Relaxed structures from a DFT study of interstitial Li in ZnInGaO4 (R3m)

They can include metastable forms and reference structures, such as a clean host or a free molecule. Learned potentials proposed many of the starting structures, and made any amorphous part.

A periodic cell (Ga9In9LiO36Zn9, charge +1), relaxed in r2SCAN:
64
Lattice="-4.966 -8.6013 0 4.966 -8.6013 0 -1.6553 -4.7785 8.5883" pbc="T T T"
Zn -0.113 -11.53 0.082
Zn 1.648 -8.468 0.079
Zn -1.523 -2.941 0.069
O 1.663 -12.382 0.513
O -3.317 -9.554 0.546
O 0.039 -9.58 0.521
O 3.276 -9.584 0.513
O -1.661 -6.687 0.546
O 0.005 -15.294 0.554
O -1.715 -12.466 0.581
O 1.662 -6.613 0.582
O 0.072 -3.864 0.588
O -0.008 -17.213 2.508
Ga 0.004 -15.293 2.512
O 1.661 -14.323 2.506
Ga -1.668 -12.428 2.55
Ga 1.658 -12.414 2.501
O -3.307 -11.459 2.543
O -0.011 -11.475 2.452
O 3.327 -11.478 2.467
Ga -3.305 -9.554 2.512
Ga 0.007 -9.56 2.53
Ga 3.302 -9.563 2.5
O -1.642 -8.609 2.459
O 1.656 -8.586 2.45
Ga -1.654 -6.697 2.512
O -0.006 -5.742 2.544
O -1.652 -14.337 2.574
Ga 1.653 -6.675 2.551
Ga 0.02 -3.834 2.557
O -1.69 -18.164 4.457
O -3.325 -15.32 4.492
O 0.009 -15.294 4.465
O -4.966 -12.422 4.491
O -1.636 -12.394 4.491
O 1.644 -12.391 4.457
O 0.01 -9.56 4.476
O -3.282 -9.548 4.469
O -1.648 -6.718 4.469
In -0.004 -17.236 5.463
In -1.681 -14.317 5.476
In 1.685 -14.314 5.464
In -3.312 -11.463 5.559
In 0.005 -11.47 5.576
In 3.311 -11.467 5.553
In -1.657 -8.599 5.563
In 1.662 -8.601 5.578
In -0.004 -5.733 5.558
O -1.584 -16.207 6.642
O 0.005 -13.46 6.644
O -3.304 -13.382 6.601
O -4.971 -10.499 6.596
O -1.653 -10.507 6.615
O 1.661 -10.515 6.617
O -3.381 -7.604 6.643
O -0.003 -7.648 6.615
O -1.669 -4.78 6.596
Li 0.016 -15.298 7.462
Zn -3.291 -19.125 8.576
Zn 0.002 -19.098 8.566
Zn -4.962 -16.229 8.577
Zn -3.297 -13.389 8.576
Zn 3.296 -13.39 8.565
Zn -1.67 -10.524 8.577

A periodic cell (Ga25In25LiO100Zn25, charge +1), relaxed in r2SCAN:
176
Lattice="-8.2766 -4.7785 8.5883 0 9.557 8.5883 -8.2766 4.7785 -8.5883" pbc="T T T"
Ga -9.939 3.819 -6.072
Ga -6.624 3.828 -6.067
O -8.293 4.771 -6.104
Ga -8.276 6.687 -6.067
O -9.943 3.819 -4.124
O -6.629 3.827 -4.114
O -8.28 6.686 -4.115
In -13.241 1.915 -3.035
In -9.937 1.915 -3.034
In -6.625 1.921 -3.032
In -3.312 1.908 -3.022
In -11.589 4.776 -3.034
In -8.282 4.778 -3.04
In -4.968 4.784 -3.046
In -9.928 7.641 -3.033
In -6.62 7.646 -3.047
In -8.282 10.517 -3.022
O -11.59 2.868 -1.978
O -8.281 2.87 -1.979
O -4.961 2.861 -1.976
O -9.934 5.733 -1.979
O -6.625 5.736 -1.984
O -8.283 8.613 -1.977
Zn -13.245 0.007 -0.008
Zn -9.934 0.007 -0.008
Zn -11.59 2.871 -0.008
Zn -8.281 2.868 -0.009
Zn -4.994 2.902 -0.011
Zn -9.937 5.735 -0.008
Zn -6.63 5.731 -0.018
Zn -8.261 8.561 -0.012
Zn -3.315 0.152 0.073
Zn -9.796 11.392 0.072
O -6.618 1.906 0.549
O -9.939 7.657 0.548
O -13.245 1.915 0.552
O -9.934 1.915 0.552
O -3.311 2.003 0.573
O -11.59 4.782 0.552
O -8.281 4.78 0.553
O -4.966 4.798 0.554
O -6.605 7.638 0.554
O -8.195 10.467 0.574
Ga -8.275 -0.951 2.522
Ga -4.959 -0.958 2.519
Ga -11.588 -0.947 2.524
O -13.247 0.002 2.506
O -9.929 0.002 2.506
O -6.606 -0.007 2.482
O -3.31 0.026 2.471
Ga -13.242 1.915 2.52
Ga -9.934 1.915 2.521
Ga -6.623 1.91 2.522
Ga -3.311 1.949 2.548
O -14.901 2.866 2.506
O -11.587 2.87 2.505
O -8.274 2.867 2.506
O -4.976 2.879 2.517
O -1.646 2.879 2.516
Ga -14.893 4.777 2.524
Ga -11.588 4.78 2.52
Ga -8.282 4.778 2.525
Ga -4.977 4.786 2.517
Ga -1.644 4.786 2.516
O -13.242 5.74 2.505
O -9.933 5.739 2.506
O -6.628 5.731 2.506
O -3.311 5.731 2.532
Ga -13.238 7.649 2.521
Ga -9.936 7.648 2.521
Ga -6.62 7.634 2.517
Ga -3.31 7.648 2.512
O -11.586 8.621 2.483
O -8.271 8.587 2.516
O -4.969 8.605 2.531
Ga -11.586 10.523 2.516
Ga -8.243 10.494 2.549
Ga -4.954 10.521 2.517
O -9.908 11.456 2.472
O -6.606 11.473 2.517
O -11.59 -0.958 4.479
O -8.273 -0.953 4.474
O -4.959 -0.959 4.464
O -13.244 1.914 4.471
O -9.935 1.914 4.472
O -6.622 1.907 4.474
O -3.312 1.917 4.483
O -14.903 4.783 4.478
O -11.59 4.78 4.471
O -8.275 4.783 4.479
O -4.989 4.786 4.477
O -1.635 4.786 4.477
O -6.628 7.627 4.478
O -3.311 7.647 4.469
O -13.24 7.652 4.473
O -9.938 7.652 4.474
O -11.589 10.526 4.463
O -8.274 10.512 4.484
O -4.952 10.529 4.478
In -9.933 0.005 5.542
In -6.62 0 5.549
In -11.589 2.869 5.543
In -8.282 2.867 5.542
In -13.241 5.735 5.541
In -9.938 5.735 5.542
In -3.313 5.7 5.466
In -11.589 8.608 5.548
In -4.997 8.62 5.471
In -1.626 8.622 5.466
In -8.275 -2.858 5.556
In -4.973 2.862 5.556
In -6.619 5.738 5.568
In -14.891 8.602 5.555
In -8.287 8.601 5.557
O -9.938 -1.918 6.612
O -6.621 -1.909 6.609
O -11.589 0.956 6.605
O -8.277 0.956 6.605
O -4.968 0.954 6.61
O -13.246 3.827 6.604
O -9.932 3.826 6.605
O -6.62 3.832 6.612
O -3.312 3.833 6.596
O -14.91 6.692 6.611
O -11.59 6.695 6.605
O -8.27 6.691 6.613
O -13.243 9.561 6.609
O -9.937 9.561 6.61
O -6.616 9.554 6.598
O -4.892 6.735 6.655
O -1.731 6.735 6.655
O -3.312 9.471 6.655
Li -3.3 7.641 7.459
Zn -9.906 -1.876 8.577
Zn -6.621 -1.911 8.58
Zn -11.587 0.964 8.57
Zn -8.269 0.953 8.57
Zn -4.966 0.958 8.581
Zn -13.237 3.823 8.569
Zn -9.937 3.823 8.57
Zn -6.639 3.785 8.577
Zn -3.313 3.843 8.565
Zn -14.854 6.699 8.577
Zn -11.588 6.704 8.57
Zn -8.32 6.698 8.578
Zn -6.611 9.552 8.567
Zn -0.016 9.55 8.565
Zn -5.097 6.62 8.662
O -8.282 -2.874 9.137
O -9.931 0.02 9.142
O -6.62 0 9.141
O -11.587 2.87 9.147
O -8.293 2.859 9.143
O -4.963 2.879 9.137
O -13.226 5.729 9.142
O -9.95 5.729 9.143
O -3.311 5.793 9.105
O -14.909 8.604 9.137
O -11.59 8.608 9.142
O -8.269 8.604 9.138
O -4.922 8.577 9.107
O -1.704 8.574 9.104
O -6.699 5.691 9.159
O -8.27 0.953 11.093
Ga -8.276 2.856 11.104
O -9.928 3.827 11.12
O -6.625 3.811 11.102
Ga -9.943 5.744 11.105
Ga -6.652 5.718 11.134
O -11.587 6.7 11.093
O -8.289 6.695 11.102
O -4.987 6.679 11.058
O -8.271 2.848 13.065
O -6.626 5.734 13.07
O -9.949 5.752 13.065
O -8.285 4.776 15.184

A periodic cell (Ga9In9LiO36Zn9, charge +1), relaxed in r2SCAN:
64
Lattice="-4.966 -8.6013 0 4.966 -8.6013 0 -1.6553 -4.7785 8.5883" pbc="T T T"
Zn -0.031 -11.476 0.003
Zn -1.664 -8.606 0.001
Zn -0.008 -5.735 -0.001
Zn 3.293 -5.712 0.006
Zn -4.881 -8.564 0.056
Zn 1.555 -8.548 0.052
Zn -1.65 -2.969 0.062
O 0.021 -15.262 0.545
O 1.634 -12.469 0.546
O 3.293 -9.55 0.541
O -1.678 -12.415 0.569
O -3.301 -9.588 0.558
O -0.018 -9.566 0.552
O -1.685 -6.68 0.557
O 1.645 -6.677 0.554
O 0.028 -3.829 0.558
O 3.321 -11.468 2.442
O 0.002 -17.217 2.45
Ga -0.039 -15.308 2.486
O -1.665 -14.332 2.466
Ga -1.658 -12.426 2.535
Ga 1.647 -12.388 2.486
O -0.011 -11.467 2.47
Ga -3.306 -9.564 2.541
Ga -0.007 -9.565 2.546
Ga 3.308 -9.559 2.534
O -1.657 -8.618 2.474
O 1.651 -8.603 2.506
Ga -1.619 -6.715 2.486
Ga 1.655 -6.685 2.546
O 0.009 -5.73 2.48
Ga 0.005 -3.828 2.54
O 1.653 -14.338 2.646
O -3.313 -11.47 2.588
O -0.089 -15.346 4.428
O 1.655 -12.327 4.426
O -1.578 -6.743 4.429
O -1.647 -18.171 4.473
O -3.31 -15.279 4.486
O -1.622 -12.451 4.494
O -5.01 -12.447 4.494
O -0.015 -9.57 4.486
O -3.315 -9.514 4.495
In 1.652 -14.338 5.037
In -3.311 -11.472 5.499
In 1.651 -8.605 5.528
In -0.008 -17.195 5.586
In -1.658 -14.343 5.597
In -0.001 -11.47 5.594
In 3.295 -11.474 5.589
In -1.66 -8.598 5.591
In -0.01 -5.739 5.586
O -1.666 -16.256 6.625
O -3.321 -13.362 6.62
O 0.108 -13.446 6.597
O -4.96 -10.521 6.588
O -1.679 -10.521 6.62
O 1.652 -10.508 6.627
O -0.002 -7.648 6.609
O -3.318 -7.514 6.609
O -1.778 -4.847 6.606
Li 1.633 -14.335 7.351
Zn -4.96 -10.524 8.526
Zn 0.007 -7.656 8.563

A periodic cell (Ga9In9LiO36Zn9, charge +1), relaxed in HSE06:
64
Lattice="-4.966 -8.6013 0 4.966 -8.6013 0 -1.6553 -4.7785 8.5883" pbc="T T T"
Zn -0.112 -11.527 0.086
Zn 1.648 -8.473 0.085
Zn -1.533 -2.937 0.078
O 1.659 -12.385 0.519
O -3.319 -9.558 0.549
O 0.034 -9.577 0.517
O 3.278 -9.58 0.518
O -1.658 -6.683 0.548
O -0.001 -15.291 0.557
O -1.711 -12.462 0.585
O 1.66 -6.622 0.584
O 0.06 -3.858 0.592
O -0.006 -17.214 2.51
Ga 0.004 -15.292 2.514
O 1.663 -14.323 2.509
Ga 1.658 -12.415 2.509
O -3.305 -11.462 2.544
O -0.008 -11.475 2.466
O 3.327 -11.476 2.483
Ga -3.302 -9.558 2.514
Ga 0.006 -9.559 2.528
Ga 3.304 -9.562 2.509
O -1.642 -8.608 2.469
O 1.658 -8.589 2.465
Ga -1.65 -6.696 2.514
O -0.002 -5.74 2.545
O -1.652 -14.336 2.567
Ga -1.667 -12.427 2.553
Ga 1.653 -6.677 2.553
Ga 0.021 -3.834 2.561
O -1.68 -18.158 4.467
O -3.315 -15.318 4.496
O 0.012 -15.297 4.467
O -4.965 -12.424 4.494
O -1.633 -12.406 4.497
O 1.644 -12.402 4.468
O 0.01 -9.561 4.472
O -3.286 -9.543 4.475
O -1.654 -6.717 4.476
In 0.002 -17.235 5.458
In -1.679 -14.322 5.471
In 1.685 -14.319 5.458
In 3.31 -11.466 5.548
In -3.309 -11.462 5.553
In 0.005 -11.465 5.563
In -1.654 -8.601 5.552
In 1.657 -8.603 5.565
In -0.002 -5.737 5.553
O -1.581 -16.209 6.641
O 0.004 -13.461 6.642
O -3.306 -13.38 6.588
O -4.971 -10.498 6.582
O -1.652 -10.505 6.605
O 1.656 -10.511 6.605
O -3.382 -7.602 6.646
O -0.004 -7.649 6.606
O -1.668 -4.779 6.581
Li 0.016 -15.298 7.454
Zn 0 -19.101 8.56
Zn -3.303 -13.385 8.571
Zn 3.298 -13.386 8.559
Zn -1.666 -10.518 8.574
Zn 1.667 -10.519 8.571
Zn 0 -7.633 8.575

A periodic cell (Ga9In9LiO36Zn9, net moment 1 μB), relaxed in HSE06:
64
Lattice="-4.966 -8.6013 0 4.966 -8.6013 0 -1.6553 -4.7785 8.5883" pbc="T T T"
Zn -0.113 -11.53 0.085
Zn 1.649 -8.47 0.083
Zn -1.53 -2.939 0.075
O 1.66 -12.384 0.515
O -3.318 -9.557 0.547
O 0.036 -9.578 0.515
O 3.278 -9.581 0.515
O -1.658 -6.684 0.546
O 0.001 -15.292 0.555
O -1.712 -12.464 0.585
O 1.661 -6.619 0.584
O 0.064 -3.86 0.591
O -0.008 -17.213 2.507
Ga 0.004 -15.292 2.512
O 1.662 -14.322 2.506
Ga 1.657 -12.413 2.507
O -3.306 -11.46 2.543
O -0.01 -11.474 2.462
O 3.327 -11.476 2.479
Ga -3.303 -9.556 2.514
Ga 0.005 -9.559 2.528
Ga 3.302 -9.562 2.507
O -1.643 -8.607 2.467
O 1.656 -8.587 2.462
Ga -1.652 -6.695 2.513
O -0.004 -5.74 2.543
O -1.653 -14.336 2.567
Ga -1.668 -12.427 2.554
Ga 1.652 -6.675 2.554
Ga 0.02 -3.833 2.562
O -1.683 -18.159 4.465
O -3.317 -15.319 4.496
O 0.012 -15.297 4.465
O -4.966 -12.423 4.494
O -1.634 -12.404 4.497
O 1.644 -12.399 4.465
O 0.01 -9.561 4.472
O -3.285 -9.543 4.474
O -1.654 -6.718 4.474
In 0.001 -17.236 5.459
In -1.679 -14.321 5.473
In 1.685 -14.318 5.46
In -3.309 -11.462 5.558
In 0.005 -11.466 5.571
In 3.309 -11.466 5.553
In -1.654 -8.601 5.559
In 1.658 -8.603 5.572
In -0.002 -5.737 5.558
O -1.578 -16.208 6.645
O 0.005 -13.464 6.646
O -3.305 -13.381 6.591
O -4.97 -10.498 6.584
O -1.652 -10.505 6.608
O 1.658 -10.512 6.608
O -3.383 -7.602 6.647
O -0.004 -7.649 6.609
O -1.668 -4.78 6.584
Li 0.016 -15.299 7.454
Zn 0 -19.101 8.558
Zn -4.965 -16.234 8.574
Zn -3.301 -13.386 8.57
Zn 3.298 -13.387 8.558
Zn -1.666 -10.52 8.574
Zn 1.669 -10.52 8.57

A periodic cell (Ga9In9LiO36Zn9, charge +1), relaxed in DD-RSH-CAM:
64
Lattice="-4.966 -8.6013 0 4.966 -8.6013 0 -1.6553 -4.7785 8.5883" pbc="T T T"
Zn -0.094 -11.519 0.092
Zn 1.654 -8.495 0.093
Zn -1.559 -2.923 0.091
O 1.657 -12.386 0.537
O 0.034 -9.576 0.54
O 3.279 -9.577 0.537
O 0.001 -15.291 0.565
O -1.7 -12.451 0.59
O -3.312 -9.557 0.559
O -1.655 -6.687 0.559
O 1.657 -6.638 0.59
O 0.045 -3.848 0.602
O -0.004 -17.216 2.507
Ga 0.004 -15.293 2.514
O -1.654 -14.335 2.547
O 1.665 -14.324 2.508
Ga 1.656 -12.419 2.518
O -3.302 -11.463 2.542
O -0.006 -11.474 2.48
O 3.32 -11.473 2.493
Ga -3.302 -9.557 2.515
Ga 0.005 -9.559 2.536
Ga 3.308 -9.559 2.519
O -1.641 -8.608 2.487
O 1.658 -8.591 2.481
Ga -1.65 -6.695 2.515
O 0.001 -5.743 2.541
Ga -1.666 -12.429 2.552
Ga 1.656 -6.677 2.552
Ga 0.02 -3.833 2.566
O -1.679 -18.155 4.472
O -3.312 -15.316 4.495
O 0.008 -15.295 4.458
O -4.965 -12.424 4.489
O -1.634 -12.409 4.494
O 1.641 -12.404 4.472
O 0.009 -9.562 4.475
O -3.288 -9.545 4.478
O -1.653 -6.715 4.478
In 0.001 -17.236 5.455
In -1.682 -14.319 5.471
In 1.686 -14.318 5.455
In 3.312 -11.468 5.547
In -1.654 -8.601 5.543
In -3.31 -11.464 5.554
In 0.003 -11.468 5.554
In 1.657 -8.604 5.553
In -0.002 -5.735 5.554
O -1.565 -16.195 6.631
O 0.003 -13.481 6.63
O -3.314 -13.376 6.577
O -4.969 -10.508 6.575
O -1.65 -10.504 6.592
O 1.653 -10.509 6.593
O -0.004 -7.652 6.592
O -3.4 -7.592 6.636
O -1.66 -4.775 6.575
Li 0.011 -15.296 7.368
Zn 0.002 -19.102 8.565
Zn -3.3 -13.385 8.57
Zn 3.302 -13.386 8.564
Zn -1.66 -10.513 8.579
Zn 1.66 -10.515 8.577
Zn -0.003 -7.64 8.579

A periodic cell (Ga9In9LiO36Zn9, net moment 1 μB), relaxed in DD-RSH-CAM:
64
Lattice="-4.966 -8.6013 0 4.966 -8.6013 0 -1.6553 -4.7785 8.5883" pbc="T T T"
Zn -0.094 -11.519 0.09
Zn 1.654 -8.494 0.091
Zn -1.558 -2.924 0.087
O 1.658 -12.386 0.533
O 0.034 -9.576 0.536
O 3.279 -9.578 0.533
O 0.001 -15.292 0.562
O -1.701 -12.452 0.588
O -3.311 -9.558 0.556
O -1.655 -6.688 0.556
O 1.657 -6.637 0.588
O 0.047 -3.849 0.599
O -0.006 -17.215 2.502
Ga 0.004 -15.292 2.512
O -1.655 -14.334 2.544
O 1.664 -14.323 2.503
Ga 1.656 -12.418 2.517
O -3.304 -11.462 2.539
O -0.008 -11.473 2.474
O 3.32 -11.473 2.488
Ga -3.303 -9.556 2.515
Ga 0.004 -9.558 2.537
Ga 3.307 -9.559 2.518
O -1.643 -8.607 2.482
O 1.657 -8.59 2.475
Ga -1.651 -6.695 2.515
O -0.001 -5.742 2.538
Ga -1.667 -12.428 2.553
Ga 1.655 -6.676 2.553
Ga 0.019 -3.832 2.567
O -1.68 -18.154 4.472
O -3.313 -15.316 4.495
O 0.007 -15.294 4.456
O -4.965 -12.424 4.491
O -1.635 -12.408 4.495
O 1.64 -12.403 4.472
O 0.009 -9.561 4.476
O -3.288 -9.543 4.477
O -1.655 -6.715 4.478
In 0.002 -17.237 5.457
In -1.681 -14.32 5.472
In 1.687 -14.319 5.457
In -1.655 -8.601 5.55
In -3.31 -11.464 5.56
In 0.004 -11.468 5.561
In 3.312 -11.468 5.552
In 1.657 -8.604 5.56
In -0.002 -5.736 5.56
O -1.558 -16.194 6.637
O 0.005 -13.489 6.636
O -3.311 -13.378 6.58
O -4.968 -10.508 6.578
O -1.649 -10.505 6.597
O 1.655 -10.511 6.598
O -0.002 -7.653 6.597
O -3.402 -7.591 6.64
O -1.659 -4.777 6.578
Li 0.01 -15.296 7.366
Zn 0.002 -19.101 8.564
Zn -3.299 -13.385 8.57
Zn 3.302 -13.387 8.564
Zn -1.66 -10.513 8.579
Zn 1.661 -10.516 8.577
Zn -0.002 -7.64 8.579
